Relaxed structures: MgVGaO4

One point defect at a time was put into MgVGaO4: O vacancy (next to 1 Ga, 1 Mg and 2 V); Mg vacancy; O interstitial. The perfect cell has 28 atoms. Its lattice was held, and the atoms relaxed.

MgVGaO4 (Imma), spin-polarized, relaxed in r2SCAN+D3(BJ):
{"group": "Imma", "cell": {"a": 5.791, "b": 5.854, "c": 8.369}, "sites": [["Ga", "4e", 0, 0.25, 0.118], ["Mg", "4b", 0, 0, 0.5], ["O", "8h", 0, 0.0092, 0.7478], ["O", "8i", 0.242, 0.25, 0.5106], ["V", "4d", 0.25, 0.25, 0.75]]}

A neutral O vacancy (next to 1 Ga, 1 Mg and 2 V) in MgVGaO4 (Imma), 28-atom cell, spin-polarized, relaxed in r2SCAN:
27
Lattice="0 -5.8097 0 5.8712 0 0 0 0 8.3933" pbc="T T T"
V 0.013 -5.803 0.021
V 0.013 -2.912 0.021
O 1.449 -1.452 0.015
O 4.484 -1.452 0
Ga 2.928 -4.357 1.114
O 5.868 -2.878 1.996
O 5.868 -0.027 1.996
Mg 1.45 -1.452 2.115
Mg 4.422 -1.452 2.088
O 2.943 -2.856 2.198
O 2.943 -0.049 2.198
Ga 5.597 -4.357 3.209
V 2.943 -5.783 4.173
O 1.598 -4.357 4.194
V 2.943 -2.932 4.173
O 1.533 -1.452 4.181
O 4.329 -1.452 4.178
Ga 0.013 -1.452 5.288
O 2.97 -5.761 6.17
O 2.97 -2.953 6.17
Mg 1.472 -4.357 6.273
O 0.006 -5.76 6.378
Mg 4.411 -4.357 6.357
O 0.006 -2.954 6.378
Ga 2.947 -1.452 7.272
O 1.421 -4.357 8.359
O 4.445 -4.357 8.389

A neutral O vacancy (next to 1 Ga, 1 Mg and 2 V) in MgVGaO4 (Imma), 28-atom cell, spin-polarized, relaxed in PBEsol:
27
Lattice="0 -5.7791 0 5.8776 0 0 0 0 8.4069" pbc="T T T"
V 0.007 -5.732 0.026
V 0.007 -2.937 0.026
Ga 2.923 -4.334 1.146
O 0.008 -2.873 1.981
O 0.008 -0.017 1.981
Mg 1.453 -1.445 2.094
Mg 4.437 -1.445 2.084
O 2.952 -2.823 2.197
O 2.952 -0.067 2.197
Ga 5.606 -4.334 3.22
O 1.639 -4.334 4.187
V 2.922 -2.873 4.19
O 1.522 -1.445 4.193
O 4.364 -1.445 4.179
V 2.922 -0.016 4.19
Ga 5.869 -1.445 5.334
O 2.969 -5.738 6.183
O 2.969 -2.931 6.183
Mg 1.488 -4.334 6.278
Mg 4.41 -4.334 6.339
O 0.008 -5.716 6.404
O 0.008 -2.953 6.404
Ga 2.948 -1.445 7.299
O 1.439 -4.334 8.371
O 4.447 -4.334 8.398
O 1.393 -1.445 8.403
O 4.509 -1.445 8.397

A neutral O vacancy (next to 1 Ga, 1 Mg and 2 V) in MgVGaO4 (Imma), 28-atom cell, spin-polarized, relaxed in r2SCAN+D3(BJ):
27
Lattice="0 -5.7913 0 5.8536 0 0 0 0 8.369" pbc="T T T"
V 0.012 -5.783 0.022
V 0.012 -2.904 0.022
O 1.444 -1.448 0.018
O 4.468 -1.448 0.003
Ga 2.919 -4.343 1.109
O 5.85 -2.871 1.995
O 5.85 -0.024 1.995
Mg 1.445 -1.448 2.111
Mg 4.41 -1.448 2.082
O 2.934 -2.846 2.19
O 2.934 -0.05 2.19
Ga 5.575 -4.343 3.209
V 2.936 -5.763 4.16
O 1.586 -4.343 4.181
V 2.936 -2.924 4.16
O 1.531 -1.448 4.168
O 4.318 -1.448 4.164
Ga 0.014 -1.448 5.271
O 2.961 -5.742 6.152
O 2.961 -2.945 6.152
Mg 1.469 -4.343 6.254
Mg 4.4 -4.343 6.332
O 0.007 -5.742 6.358
O 0.007 -2.945 6.358
Ga 2.938 -1.448 7.252
O 1.418 -4.343 8.332
O 4.431 -4.343 8.361

A neutral Mg vacancy in MgVGaO4 (Imma), 28-atom cell, spin-polarized, relaxed in r2SCAN:
{"group": "P2/m", "cell": {"a": 5.871, "b": 5.81, "c": 8.393, "beta": 90.0}, "sites": [["Ga", "2m", 0.2437, 0, 0.8883], ["Ga", "2n", 0.2402, 0.5, 0.6174], ["Mg", "1b", 0, 0.5, 0], ["Mg", "1c", 0, 0, 0.5], ["Mg", "1e", 0.5, 0.5, 0], ["O", "2m", 0.013, 0, 0.252], ["O", "2m", 0.4834, 0, 0.2341], ["O", "2n", 0.0192, 0.5, 0.2457], ["O", "2n", 0.4987, 0.5, 0.7511], ["O", "4o", 0.2352, 0.2538, 0.4793], ["O", "4o", 0.2485, 0.2591, 0.0171], ["V", "4o", 0.2623, 0.2473, 0.2603]]}

A neutral Mg vacancy in MgVGaO4 (Imma), 28-atom cell, spin-polarized, relaxed in PBEsol:
{"group": "P2/m", "cell": {"a": 5.878, "b": 5.779, "c": 8.407, "beta": 90.0}, "sites": [["Ga", "2m", 0.2428, 0, 0.8894], ["Ga", "2n", 0.2401, 0.5, 0.6165], ["Mg", "1b", 0, 0.5, 0], ["Mg", "1c", 0, 0, 0.5], ["Mg", "1e", 0.5, 0.5, 0], ["O", "2m", 0.0136, 0, 0.2516], ["O", "2m", 0.4861, 0, 0.2343], ["O", "2n", 0.0201, 0.5, 0.2459], ["O", "2n", 0.4976, 0.5, 0.2512], ["O", "4o", 0.2367, 0.2515, 0.4778], ["O", "4o", 0.2486, 0.2592, 0.0191], ["V", "4o", 0.2627, 0.2437, 0.2601]]}

A neutral Mg vacancy in MgVGaO4 (Imma), 28-atom cell, spin-polarized, relaxed in r2SCAN+D3(BJ):
{"group": "P2/m", "cell": {"a": 5.854, "b": 5.791, "c": 8.369, "beta": 90.0}, "sites": [["Ga", "2m", 0.2434, 0, 0.8881], ["Ga", "2n", 0.2402, 0.5, 0.6176], ["Mg", "1b", 0, 0.5, 0], ["Mg", "1c", 0, 0, 0.5], ["Mg", "1e", 0.5, 0.5, 0], ["O", "2m", 0.0134, 0, 0.2522], ["O", "2m", 0.4842, 0, 0.2347], ["O", "2n", 0.0193, 0.5, 0.2456], ["O", "2n", 0.4984, 0.5, 0.7515], ["O", "4o", 0.2359, 0.2532, 0.4798], ["O", "4o", 0.2486, 0.2592, 0.0171], ["V", "4o", 0.2627, 0.2474, 0.2604]]}

A neutral O interstitial in MgVGaO4 (Imma), 28-atom cell, spin-polarized, relaxed in r2SCAN:
29
Lattice="0 -5.8097 0 5.8712 0 0 0 0 8.3933" pbc="T T T"
V 0 -5.721 0.116
O 1.447 -1.482 0.081
O 4.424 -1.482 0.081
Ga 2.936 -4.336 1.13
O 0 -2.948 2.035
O 0 -0.101 1.993
Mg 1.459 -1.528 2.085
Mg 4.412 -1.528 2.085
O 2.936 -2.826 2.158
O 2.936 -0.055 2.174
Ga 0 -4.44 3.221
O 1.744 -4.198 4.019
O 4.127 -4.198 4.019
V 2.936 -5.789 4.12
O 1.562 -1.5 4.107
O 4.309 -1.5 4.107
V 2.936 -2.814 4.197
O 0 -5.365 4.883
Ga 0 -1.372 5.214
O 2.936 -5.773 6.137
Mg 1.405 -4.391 6.156
Mg 4.466 -4.391 6.156
O 2.936 -2.926 6.152
O 0 -2.928 6.301
O 0 -0.283 6.892
Ga 2.936 -1.446 7.301
O 1.402 -4.345 8.375
O 4.47 -4.345 8.375
V 0 -2.867 8.374

A neutral O interstitial in MgVGaO4 (Imma), 28-atom cell, spin-polarized, relaxed in PBEsol (doubtful):
29
Lattice="0 -5.7791 0 5.8776 0 0 0 0 8.4069" pbc="T T T"
V 0 -5.547 0.116
O 1.405 -1.499 0.053
O 4.473 -1.499 0.053
Ga 2.939 -4.308 1.181
O 0 -2.967 1.958
Mg 1.455 -1.495 2.045
Mg 4.423 -1.495 2.045
O 0 -0.074 1.969
O 2.939 -2.781 2.179
O 2.939 -0.085 2.156
Ga 0 -4.433 3.233
O 1.778 -4.205 4.006
O 4.1 -4.205 4.006
O 1.535 -1.485 4.123
O 4.343 -1.485 4.123
V 2.939 -0.012 4.119
V 2.939 -2.778 4.184
O 0 -5.3 4.903
Ga 0 -1.342 5.288
O 2.939 -5.773 6.149
O 2.939 -2.923 6.139
Mg 1.429 -4.389 6.169
Mg 4.448 -4.389 6.169
O 0 -2.919 6.413
O 0 -0.203 6.919
Ga 2.939 -1.468 7.344
O 1.478 -4.298 8.401
O 4.4 -4.298 8.401
V 0 -2.992 8.399

A neutral O interstitial in MgVGaO4 (Imma), 28-atom cell, spin-polarized, relaxed in r2SCAN+D3(BJ):
29
Lattice="0 -5.7913 0 5.8536 0 0 0 0 8.369" pbc="T T T"
V 0 -5.704 0.117
O 1.444 -1.476 0.083
O 4.409 -1.476 0.083
Ga 2.927 -4.322 1.124
O 0 -2.938 2.028
O 0 -0.1 1.99
Mg 1.454 -1.522 2.079
Mg 4.4 -1.522 2.079
O 2.927 -2.816 2.151
O 2.927 -0.056 2.165
Ga 0 -4.423 3.211
O 1.738 -4.185 4.006
O 4.116 -4.185 4.006
V 2.927 -5.771 4.109
O 1.554 -1.494 4.095
O 4.299 -1.494 4.095
V 2.927 -2.803 4.186
O 0 -5.345 4.872
Ga 0 -1.37 5.2
O 2.927 -5.755 6.119
Mg 1.401 -4.379 6.14
Mg 4.453 -4.379 6.14
O 2.927 -2.918 6.137
O 0 -2.92 6.283
O 0 -0.287 6.87
Ga 2.927 -1.441 7.281
O 1.4 -4.332 8.347
O 4.454 -4.332 8.347
V 0 -2.858 8.348
